Relaxed structures: Cu

Films of Cu with (111) faces were cut to different thicknesses. Each has the bulk's composition, and bare surfaces. The in-plane lattice was held at the bulk's, and all atoms relaxed.

The (111) surface of Cu (Fm-3m), 22.7 Å film, relaxed in PBEsol (VASP):
11
Lattice="2.522 0 0 -1.261 2.1841 0 0 0 33.593" pbc="T T F"
Cu 0 1.456 6.515
Cu 1.261 0.728 8.557
Cu 0 0 10.61
Cu 0 1.456 12.67
Cu 1.261 0.728 14.734
Cu 0 0 16.796
Cu 0 1.456 18.859
Cu 1.261 0.728 20.923
Cu 0 0 22.983
Cu 0 1.456 25.036
Cu 1.261 0.728 27.078
